Relaxed structures: Ca4AsSeSCl

A uniaxial stress strained Ca4AsSeSCl along [100]. Positive strain is tensile. The atoms and the rest of the lattice relaxed, so that the only stress is the imposed one.

Ca4AsSeSCl (I-4m2), relaxed in r2SCAN+D3(BJ)-ATM (our DFT code):
{"group": "I-4m2", "cell": {"a": 5.805, "c": 11.767}, "sites": [["As", "2a", 0, 0, 0], ["Ca", "4e", 0, 0, 0.2392], ["Ca", "4f", 0, 0.5, 0.5061], ["Cl", "2b", 0, 0, 0.5], ["S", "2d", 0, 0.5, 0.75], ["Se", "2c", 0, 0.5, 0.25]]}

Ca4AsSeSCl (I-4m2), -1% uniaxial strain along [100], relaxed in r2SCAN (our DFT code):
{"group": "Imm2", "cell": {"a": 5.775, "b": 5.842, "c": 11.871}, "sites": [["As", "2a", 0, 0, 0], ["Ca", "2a", 0, 0, 0.238], ["Ca", "2a", 0, 0, 0.7618], ["Ca", "2b", 0, 0.5, 0.0062], ["Ca", "2b", 0, 0.5, 0.4937], ["Cl", "2a", 0, 0, 0.5001], ["S", "2b", 0, 0.5, 0.2496], ["Se", "2b", 0, 0.5, 0.7505]]}

Ca4AsSeSCl (I-4m2), -1% uniaxial strain along [100], relaxed in PBEsol (our DFT code):
{"group": "Imm2", "cell": {"a": 5.714, "b": 5.78, "c": 11.712}, "sites": [["As", "2a", 0, 0, 0], ["Ca", "2a", 0, 0, 0.2397], ["Ca", "2a", 0, 0, 0.7602], ["Ca", "2b", 0, 0.5, 0.0063], ["Ca", "2b", 0, 0.5, 0.4937], ["Cl", "2a", 0, 0, 0.5001], ["S", "2b", 0, 0.5, 0.2497], ["Se", "2b", 0, 0.5, 0.7505]]}

Ca4AsSeSCl (I-4m2), -1% uniaxial strain along [100], relaxed in LDA (CP2K):
{"group": "Imm2", "cell": {"a": 5.668, "b": 5.732, "c": 11.595}, "sites": [["As", "2a", 0, 0, 0], ["Ca", "2a", 0, 0, 0.24], ["Ca", "2a", 0, 0, 0.7599], ["Ca", "2b", 0, 0.5, 0.0059], ["Ca", "2b", 0, 0.5, 0.4941], ["Cl", "2a", 0, 0, 0.5001], ["S", "2b", 0, 0.5, 0.2497], ["Se", "2b", 0, 0.5, 0.7504]]}

Ca4AsSeSCl (I-4m2), -0.5% uniaxial strain along [100], relaxed in r2SCAN (our DFT code):
{"group": "Imm2", "cell": {"a": 5.805, "b": 5.838, "c": 11.859}, "sites": [["As", "2a", 0, 0, 0], ["Ca", "2a", 0, 0, 0.2382], ["Ca", "2a", 0, 0, 0.7617], ["Ca", "2b", 0, 0.5, 0.0062], ["Ca", "2b", 0, 0.5, 0.4937], ["Cl", "2a", 0, 0, 0.5001], ["S", "2b", 0, 0.5, 0.2498], ["Se", "2b", 0, 0.5, 0.7503]]}

Ca4AsSeSCl (I-4m2), -0.5% uniaxial strain along [100], relaxed in PBEsol (our DFT code):
{"group": "Imm2", "cell": {"a": 5.743, "b": 5.776, "c": 11.701}, "sites": [["As", "2a", 0, 0, 0], ["Ca", "2a", 0, 0, 0.2398], ["Ca", "2a", 0, 0, 0.7601], ["Ca", "2b", 0, 0.5, 0.0063], ["Ca", "2b", 0, 0.5, 0.4937], ["Cl", "2a", 0, 0, 0.5], ["S", "2b", 0, 0.5, 0.2498], ["Se", "2b", 0, 0.5, 0.7502]]}

Ca4AsSeSCl (I-4m2), -0.5% uniaxial strain along [100], relaxed in LDA (CP2K):
{"group": "Imm2", "cell": {"a": 5.696, "b": 5.728, "c": 11.586}, "sites": [["As", "2a", 0, 0, 0], ["Ca", "2a", 0, 0, 0.2401], ["Ca", "2a", 0, 0, 0.7598], ["Ca", "2b", 0, 0.5, 0.0059], ["Ca", "2b", 0, 0.5, 0.4941], ["Cl", "2a", 0, 0, 0.5], ["S", "2b", 0, 0.5, 0.2498], ["Se", "2b", 0, 0.5, 0.7502]]}

Ca4AsSeSCl (I-4m2), +0.5% uniaxial strain along [100], relaxed in r2SCAN (our DFT code):
{"group": "Imm2", "cell": {"a": 5.83, "b": 5.863, "c": 11.836}, "sites": [["As", "2a", 0, 0, 0], ["Ca", "2a", 0, 0, 0.2385], ["Ca", "2a", 0, 0, 0.7614], ["Ca", "2b", 0, 0.5, 0.0062], ["Ca", "2b", 0, 0.5, 0.4938], ["Cl", "2a", 0, 0, 0.5001], ["S", "2b", 0, 0.5, 0.2498], ["Se", "2b", 0, 0.5, 0.7502]]}

Ca4AsSeSCl (I-4m2), +0.5% uniaxial strain along [100], relaxed in PBEsol (our DFT code):
{"group": "Imm2", "cell": {"a": 5.768, "b": 5.801, "c": 11.68}, "sites": [["As", "2a", 0, 0, 0], ["Ca", "2a", 0, 0, 0.2401], ["Ca", "2a", 0, 0, 0.7599], ["Ca", "2b", 0, 0.5, 0.0063], ["Ca", "2b", 0, 0.5, 0.4937], ["Cl", "2a", 0, 0, 0.5], ["S", "2b", 0, 0.5, 0.2498], ["Se", "2b", 0, 0.5, 0.7502]]}

Ca4AsSeSCl (I-4m2), +0.5% uniaxial strain along [100], relaxed in LDA (CP2K):
{"group": "Imm2", "cell": {"a": 5.721, "b": 5.754, "c": 11.568}, "sites": [["As", "2a", 0, 0, 0], ["Ca", "2a", 0, 0, 0.2403], ["Ca", "2a", 0, 0, 0.7596], ["Ca", "2b", 0, 0.5, 0.0058], ["Ca", "2b", 0, 0.5, 0.4941], ["Cl", "2a", 0, 0, 0.5], ["S", "2b", 0, 0.5, 0.2498], ["Se", "2b", 0, 0.5, 0.7502]]}

Ca4AsSeSCl (I-4m2), +1% uniaxial strain along [100], relaxed in r2SCAN (our DFT code):
{"group": "Imm2", "cell": {"a": 5.826, "b": 5.892, "c": 11.825}, "sites": [["As", "2a", 0, 0, 0], ["Ca", "2a", 0, 0, 0.2386], ["Ca", "2a", 0, 0, 0.7613], ["Ca", "2b", 0, 0.5, 0.0062], ["Ca", "2b", 0, 0.5, 0.4938], ["Cl", "2a", 0, 0, 0.5001], ["S", "2b", 0, 0.5, 0.2496], ["Se", "2b", 0, 0.5, 0.7505]]}

Ca4AsSeSCl (I-4m2), +1% uniaxial strain along [100], relaxed in PBEsol (our DFT code):
{"group": "Imm2", "cell": {"a": 5.765, "b": 5.83, "c": 11.671}, "sites": [["As", "2a", 0, 0, 0], ["Ca", "2a", 0, 0, 0.2401], ["Ca", "2a", 0, 0, 0.7597], ["Ca", "2b", 0, 0.5, 0.0063], ["Ca", "2b", 0, 0.5, 0.4937], ["Cl", "2a", 0, 0, 0.5001], ["S", "2b", 0, 0.5, 0.2497], ["Se", "2b", 0, 0.5, 0.7504]]}

Ca4AsSeSCl (I-4m2), +1% uniaxial strain along [100], relaxed in r2SCAN+D3(BJ)-ATM (our DFT code):
{"group": "Imm2", "cell": {"a": 5.798, "b": 5.863, "c": 11.747}, "sites": [["As", "2a", 0, 0, 0], ["Ca", "2a", 0, 0, 0.2394], ["Ca", "2a", 0, 0, 0.7605], ["Ca", "2b", 0, 0.5, 0.0061], ["Ca", "2b", 0, 0.5, 0.4939], ["Cl", "2a", 0, 0, 0.5001], ["S", "2b", 0, 0.5, 0.2497], ["Se", "2b", 0, 0.5, 0.7504]]}

Ca4AsSeSCl (I-4m2), +1% uniaxial strain along [100], relaxed in LDA (CP2K):
{"group": "Imm2", "cell": {"a": 5.718, "b": 5.782, "c": 11.559}, "sites": [["As", "2a", 0, 0, 0], ["Ca", "2a", 0, 0, 0.2404], ["Ca", "2a", 0, 0, 0.7595], ["Ca", "2b", 0, 0.5, 0.0058], ["Ca", "2b", 0, 0.5, 0.4941], ["Cl", "2a", 0, 0, 0.5001], ["S", "2b", 0, 0.5, 0.2497], ["Se", "2b", 0, 0.5, 0.7504]]}

Ca4AsSeSCl (I-4m2), +1% uniaxial strain along [100], other dimensions held, relaxed in r2SCAN (our DFT code):
{"group": "Imm2", "cell": {"a": 5.834, "b": 5.892, "c": 11.848}, "sites": [["As", "2a", 0, 0, 0], ["Ca", "2a", 0, 0, 0.2383], ["Ca", "2a", 0, 0, 0.7615], ["Ca", "2b", 0, 0.5, 0.0062], ["Ca", "2b", 0, 0.5, 0.4937], ["Cl", "2a", 0, 0, 0.5001], ["S", "2b", 0, 0.5, 0.2497], ["Se", "2b", 0, 0.5, 0.7504]]}

Ca4AsSeSCl (I-4m2), +1% uniaxial strain along [100], other dimensions held, relaxed in PBEsol (our DFT code):
{"group": "Imm2", "cell": {"a": 5.772, "b": 5.83, "c": 11.69}, "sites": [["As", "2a", 0, 0, 0], ["Ca", "2a", 0, 0, 0.2399], ["Ca", "2a", 0, 0, 0.7599], ["Ca", "2b", 0, 0.5, 0.0063], ["Ca", "2b", 0, 0.5, 0.4937], ["Cl", "2a", 0, 0, 0.5001], ["S", "2b", 0, 0.5, 0.2497], ["Se", "2b", 0, 0.5, 0.7504]]}

Ca4AsSeSCl (I-4m2), +1% uniaxial strain along [100], other dimensions held, relaxed in LDA (CP2K):
{"group": "Imm2", "cell": {"a": 5.725, "b": 5.782, "c": 11.576}, "sites": [["As", "2a", 0, 0, 0], ["Ca", "2a", 0, 0, 0.2403], ["Ca", "2a", 0, 0, 0.7596], ["Ca", "2b", 0, 0.5, 0.0059], ["Ca", "2b", 0, 0.5, 0.4941], ["Cl", "2a", 0, 0, 0.5001], ["S", "2b", 0, 0.5, 0.2497], ["Se", "2b", 0, 0.5, 0.7504]]}
